Relaxed structures: Ta3Au

A uniaxial stress strained Ta3Au along [110]. Positive strain is tensile. The atoms and the rest of the lattice relaxed, so that the only stress is the imposed one.

Ta3Au (Pm-3n), -2.4% uniaxial strain along [110], relaxed in r2SCAN (VASP):
{"group": "Cccm", "cell": {"a": 7.199, "b": 7.497, "c": 5.227}, "sites": [["Au", "4e", 0.25, 0.25, 0], ["Ta", "4b", 0, 0.5, 0.25], ["Ta", "8l", 0.1282, 0.1222, 0.5]]}

Ta3Au (Pm-3n), -2.4% uniaxial strain along [110], relaxed in PBEsol (VASP):
{"group": "Cccm", "cell": {"a": 7.147, "b": 7.448, "c": 5.189}, "sites": [["Au", "4e", 0.25, 0.25, 0], ["Ta", "4b", 0, 0.5, 0.25], ["Ta", "8l", 0.1285, 0.1219, 0.5]]}

Ta3Au (Pm-3n), -1.2% uniaxial strain along [110], relaxed in r2SCAN (VASP):
{"group": "Cccm", "cell": {"a": 7.287, "b": 7.437, "c": 5.221}, "sites": [["Au", "4e", 0.25, 0.25, 0], ["Ta", "4b", 0, 0.5, 0.25], ["Ta", "8l", 0.1267, 0.1235, 0.5]]}

Ta3Au (Pm-3n), -1.2% uniaxial strain along [110], relaxed in PBEsol (VASP):
{"group": "Cccm", "cell": {"a": 7.235, "b": 7.386, "c": 5.184}, "sites": [["Au", "4e", 0.25, 0.25, 0], ["Ta", "4b", 0, 0.5, 0.25], ["Ta", "8l", 0.1269, 0.1233, 0.5]]}

Ta3Au (Pm-3n), +1.2% uniaxial strain along [110], relaxed in r2SCAN (VASP):
{"group": "Cccm", "cell": {"a": 7.317, "b": 7.464, "c": 5.209}, "sites": [["Au", "4e", 0.25, 0.25, 0], ["Ta", "4b", 0, 0.5, 0.25], ["Ta", "8l", 0.1265, 0.1234, 0.5]]}

Ta3Au (Pm-3n), +1.2% uniaxial strain along [110], relaxed in PBEsol (VASP):
{"group": "Cccm", "cell": {"a": 7.262, "b": 7.411, "c": 5.173}, "sites": [["Au", "4e", 0.25, 0.25, 0], ["Ta", "4b", 0, 0.5, 0.25], ["Ta", "8l", 0.1267, 0.1232, 0.5]]}

Ta3Au (Pm-3n), +2.4% uniaxial strain along [110], relaxed in r2SCAN (VASP):
{"group": "Cccm", "cell": {"a": 7.264, "b": 7.553, "c": 5.202}, "sites": [["Au", "4e", 0.25, 0.25, 0], ["Ta", "4b", 0, 0.5, 0.25], ["Ta", "8l", 0.1279, 0.122, 0.5]]}

Ta3Au (Pm-3n), +2.4% uniaxial strain along [110], relaxed in PBEsol (VASP):
{"group": "Cccm", "cell": {"a": 7.209, "b": 7.499, "c": 5.166}, "sites": [["Au", "4e", 0.25, 0.25, 0], ["Ta", "4b", 0, 0.5, 0.25], ["Ta", "8l", 0.1282, 0.1217, 0.5]]}

Ta3Au (Pm-3n), +2.4% uniaxial strain along [110], other dimensions held, relaxed in r2SCAN (VASP):
{"group": "Cccm", "cell": {"a": 7.376, "b": 7.553, "c": 5.216}, "sites": [["Au", "4e", 0.25, 0.25, 0], ["Ta", "4b", 0, 0.5, 0.25], ["Ta", "8l", 0.1266, 0.1229, 0.5]]}

Ta3Au (Pm-3n), +2.4% uniaxial strain along [110], other dimensions held, relaxed in PBEsol (VASP):
{"group": "Cccm", "cell": {"a": 7.323, "b": 7.499, "c": 5.178}, "sites": [["Au", "4e", 0.25, 0.25, 0], ["Ta", "4b", 0, 0.5, 0.25], ["Ta", "8l", 0.1269, 0.1226, 0.5]]}
